Relaxed structures: NbCoCu4

Biaxial strain was applied to NbCoCu4 in the (001) plane. Positive strain is tensile. The atoms and the rest of the lattice relaxed, so that the only stress is the imposed one.

NbCoCu4 (F-43m), relaxed in BEEF-vdW (VASP):
{"group": "F-43m", "cell": {"a": 6.762}, "sites": [["Co", "4c", 0.25, 0.25, 0.25], ["Cu", "16e", 0.1244, 0.1244, 0.6244], ["Nb", "4a", 0, 0, 0]]}

NbCoCu4 (F-43m), relaxed in r2SCAN+rVV10 (our DFT code):
{"group": "F-43m", "cell": {"a": 6.629}, "sites": [["Co", "4d", 0.25, 0.25, 0.75], ["Cu", "16e", 0.1244, 0.1244, 0.3756], ["Nb", "4a", 0, 0, 0]]}

NbCoCu4 (F-43m), relaxed in HSEsol (our DFT code):
{"group": "F-43m", "cell": {"a": 6.606}, "sites": [["Co", "4c", 0.25, 0.25, 0.25], ["Cu", "16e", 0.1243, 0.1243, 0.6243], ["Nb", "4a", 0, 0, 0]]}

NbCoCu4 (F-43m), -3% biaxial strain in the (001) plane, relaxed in r2SCAN (our DFT code):
{"group": "I-4m2", "cell": {"a": 4.563, "c": 6.83}, "sites": [["Co", "2d", 0, 0.5, 0.75], ["Cu", "8i", 0, 0.2475, 0.3743], ["Nb", "2a", 0, 0, 0]]}

NbCoCu4 (F-43m), -3% biaxial strain in the (001) plane, relaxed in PBEsol (our DFT code):
{"group": "I-4m2", "cell": {"a": 4.544, "c": 6.804}, "sites": [["Co", "2d", 0, 0.5, 0.75], ["Cu", "8i", 0, 0.2476, 0.3743], ["Nb", "2a", 0, 0, 0]]}

NbCoCu4 (F-43m), -3% biaxial strain in the (001) plane, relaxed in BEEF-vdW (VASP):
{"group": "I-4m2", "cell": {"a": 4.638, "c": 6.938}, "sites": [["Co", "2d", 0, 0.5, 0.75], ["Cu", "8i", 0, 0.2477, 0.3743], ["Nb", "2a", 0, 0, 0]]}

NbCoCu4 (F-43m), -3% biaxial strain in the (001) plane, relaxed in r2SCAN+rVV10 (our DFT code):
{"group": "I-4m2", "cell": {"a": 4.547, "c": 6.807}, "sites": [["Co", "2d", 0, 0.5, 0.75], ["Cu", "8i", 0, 0.2475, 0.3743], ["Nb", "2a", 0, 0, 0]]}

NbCoCu4 (F-43m), -3% biaxial strain in the (001) plane, relaxed in HSEsol (our DFT code):
{"group": "I-4m2", "cell": {"a": 4.531, "c": 6.78}, "sites": [["Co", "2d", 0, 0.5, 0.75], ["Cu", "8i", 0, 0.2475, 0.3745], ["Nb", "2a", 0, 0, 0]]}

NbCoCu4 (F-43m), -3% biaxial strain in the (001) plane, relaxed in HSE06 (our DFT code):
{"group": "I-4m2", "cell": {"a": 4.579, "c": 6.849}, "sites": [["Co", "2d", 0, 0.5, 0.75], ["Cu", "8i", 0, 0.2476, 0.3745], ["Nb", "2a", 0, 0, 0]]}

NbCoCu4 (F-43m), -1.5% biaxial strain in the (001) plane, relaxed in r2SCAN (our DFT code):
{"group": "I-4m2", "cell": {"a": 4.633, "c": 6.739}, "sites": [["Co", "2d", 0, 0.5, 0.75], ["Cu", "8i", 0, 0.2481, 0.3749], ["Nb", "2a", 0, 0, 0]]}

NbCoCu4 (F-43m), -1.5% biaxial strain in the (001) plane, relaxed in PBEsol (our DFT code):
{"group": "I-4m2", "cell": {"a": 4.615, "c": 6.712}, "sites": [["Co", "2d", 0, 0.5, 0.75], ["Cu", "8i", 0, 0.2482, 0.3749], ["Nb", "2a", 0, 0, 0]]}

NbCoCu4 (F-43m), -1.5% biaxial strain in the (001) plane, relaxed in BEEF-vdW (VASP):
{"group": "I-4m2", "cell": {"a": 4.71, "c": 6.848}, "sites": [["Co", "2d", 0, 0.5, 0.75], ["Cu", "8i", 0, 0.2482, 0.3749], ["Nb", "2a", 0, 0, 0]]}

NbCoCu4 (F-43m), -1.5% biaxial strain in the (001) plane, relaxed in r2SCAN+rVV10 (our DFT code):
{"group": "I-4m2", "cell": {"a": 4.617, "c": 6.716}, "sites": [["Co", "2d", 0, 0.5, 0.75], ["Cu", "8i", 0, 0.2481, 0.3749], ["Nb", "2a", 0, 0, 0]]}

NbCoCu4 (F-43m), -1.5% biaxial strain in the (001) plane, relaxed in HSEsol (our DFT code):
{"group": "I-4m2", "cell": {"a": 4.601, "c": 6.691}, "sites": [["Co", "2d", 0, 0.5, 0.75], ["Cu", "8i", 0, 0.248, 0.375], ["Nb", "2a", 0, 0, 0]]}

NbCoCu4 (F-43m), -1.5% biaxial strain in the (001) plane, relaxed in HSE06 (our DFT code):
{"group": "I-4m2", "cell": {"a": 4.65, "c": 6.761}, "sites": [["Co", "2d", 0, 0.5, 0.75], ["Cu", "8i", 0, 0.2481, 0.375], ["Nb", "2a", 0, 0, 0]]}

NbCoCu4 (F-43m), +1.5% biaxial strain in the (001) plane, relaxed in r2SCAN (our DFT code):
{"group": "I-4m2", "cell": {"a": 4.774, "c": 6.568}, "sites": [["Co", "2c", 0, 0.5, 0.25], ["Cu", "8i", 0, 0.2495, 0.6236], ["Nb", "2a", 0, 0, 0]]}

NbCoCu4 (F-43m), +1.5% biaxial strain in the (001) plane, relaxed in PBEsol (our DFT code):
{"group": "I-4m2", "cell": {"a": 4.755, "c": 6.542}, "sites": [["Co", "2d", 0, 0.5, 0.75], ["Cu", "8i", 0, 0.2496, 0.3763], ["Nb", "2a", 0, 0, 0]]}

NbCoCu4 (F-43m), +1.5% biaxial strain in the (001) plane, relaxed in BEEF-vdW (VASP):
{"group": "I-4m2", "cell": {"a": 4.853, "c": 6.679}, "sites": [["Co", "2d", 0, 0.5, 0.75], ["Cu", "8i", 0, 0.2496, 0.3763], ["Nb", "2a", 0, 0, 0]]}

NbCoCu4 (F-43m), +1.5% biaxial strain in the (001) plane, relaxed in r2SCAN+rVV10 (our DFT code):
{"group": "I-4m2", "cell": {"a": 4.758, "c": 6.546}, "sites": [["Co", "2d", 0, 0.5, 0.75], ["Cu", "8i", 0, 0.2495, 0.3764], ["Nb", "2a", 0, 0, 0]]}

NbCoCu4 (F-43m), +1.5% biaxial strain in the (001) plane, relaxed in HSEsol (our DFT code):
{"group": "I-4m2", "cell": {"a": 4.741, "c": 6.524}, "sites": [["Co", "2d", 0, 0.5, 0.75], ["Cu", "8i", 0, 0.2494, 0.3764], ["Nb", "2a", 0, 0, 0]]}

NbCoCu4 (F-43m), +1.5% biaxial strain in the (001) plane, relaxed in HSE06 (our DFT code):
{"group": "I-4m2", "cell": {"a": 4.792, "c": 6.596}, "sites": [["Co", "2d", 0, 0.5, 0.75], ["Cu", "8i", 0, 0.2495, 0.3763], ["Nb", "2a", 0, 0, 0]]}

NbCoCu4 (F-43m), +3% biaxial strain in the (001) plane, relaxed in r2SCAN (our DFT code):
{"group": "I-4m2", "cell": {"a": 4.845, "c": 6.487}, "sites": [["Co", "2d", 0, 0.5, 0.75], ["Cu", "8i", 0, 0.2504, 0.3772], ["Nb", "2a", 0, 0, 0]]}

NbCoCu4 (F-43m), +3% biaxial strain in the (001) plane, relaxed in PBEsol (our DFT code):
{"group": "I-4m2", "cell": {"a": 4.825, "c": 6.46}, "sites": [["Co", "2c", 0, 0.5, 0.25], ["Cu", "8i", 0, 0.2505, 0.6229], ["Nb", "2a", 0, 0, 0]]}

NbCoCu4 (F-43m), +3% biaxial strain in the (001) plane, relaxed in BEEF-vdW (VASP):
{"group": "I-4m2", "cell": {"a": 4.925, "c": 6.599}, "sites": [["Co", "2d", 0, 0.5, 0.75], ["Cu", "8i", 0, 0.2505, 0.377], ["Nb", "2a", 0, 0, 0]]}

NbCoCu4 (F-43m), +3% biaxial strain in the (001) plane, relaxed in r2SCAN+rVV10 (our DFT code):
{"group": "I-4m2", "cell": {"a": 4.828, "c": 6.465}, "sites": [["Co", "2d", 0, 0.5, 0.75], ["Cu", "8i", 0, 0.2504, 0.3772], ["Nb", "2a", 0, 0, 0]]}

NbCoCu4 (F-43m), +3% biaxial strain in the (001) plane, relaxed in HSEsol (our DFT code):
{"group": "I-4m2", "cell": {"a": 4.811, "c": 6.446}, "sites": [["Co", "2c", 0, 0.5, 0.25], ["Cu", "8i", 0, 0.2503, 0.6229], ["Nb", "2a", 0, 0, 0]]}

NbCoCu4 (F-43m), +3% biaxial strain in the (001) plane, relaxed in HSE06 (our DFT code):
{"group": "I-4m2", "cell": {"a": 4.863, "c": 6.52}, "sites": [["Co", "2d", 0, 0.5, 0.75], ["Cu", "8i", 0, 0.2503, 0.377], ["Nb", "2a", 0, 0, 0]]}

NbCoCu4 (F-43m), +3% biaxial strain in the (001) plane, other dimensions held, relaxed in r2SCAN (our DFT code):
{"group": "I-4m2", "cell": {"a": 4.845, "c": 6.652}, "sites": [["Co", "2d", 0, 0.5, 0.75], ["Cu", "8i", 0, 0.2496, 0.3764], ["Nb", "2a", 0, 0, 0]]}

NbCoCu4 (F-43m), +3% biaxial strain in the (001) plane, other dimensions held, relaxed in PBEsol (our DFT code):
{"group": "I-4m2", "cell": {"a": 4.825, "c": 6.625}, "sites": [["Co", "2c", 0, 0.5, 0.25], ["Cu", "8i", 0, 0.2497, 0.6236], ["Nb", "2a", 0, 0, 0]]}

NbCoCu4 (F-43m), +3% biaxial strain in the (001) plane, other dimensions held, relaxed in BEEF-vdW (VASP):
{"group": "I-4m2", "cell": {"a": 4.925, "c": 6.762}, "sites": [["Co", "2d", 0, 0.5, 0.75], ["Cu", "8i", 0, 0.2498, 0.3763], ["Nb", "2a", 0, 0, 0]]}

NbCoCu4 (F-43m), +3% biaxial strain in the (001) plane, other dimensions held, relaxed in r2SCAN+rVV10 (our DFT code):
{"group": "I-4m2", "cell": {"a": 4.828, "c": 6.629}, "sites": [["Co", "2d", 0, 0.5, 0.75], ["Cu", "8i", 0, 0.2496, 0.3764], ["Nb", "2a", 0, 0, 0]]}

NbCoCu4 (F-43m), +3% biaxial strain in the (001) plane, other dimensions held, relaxed in HSEsol (our DFT code):
{"group": "I-4m2", "cell": {"a": 4.811, "c": 6.605}, "sites": [["Co", "2c", 0, 0.5, 0.25], ["Cu", "8i", 0, 0.2495, 0.6236], ["Nb", "2a", 0, 0, 0]]}

NbCoCu4 (F-43m), +3% biaxial strain in the (001) plane, other dimensions held, relaxed in HSE06 (our DFT code):
{"group": "I-4m2", "cell": {"a": 4.863, "c": 6.676}, "sites": [["Co", "2d", 0, 0.5, 0.75], ["Cu", "8i", 0, 0.2496, 0.3763], ["Nb", "2a", 0, 0, 0]]}
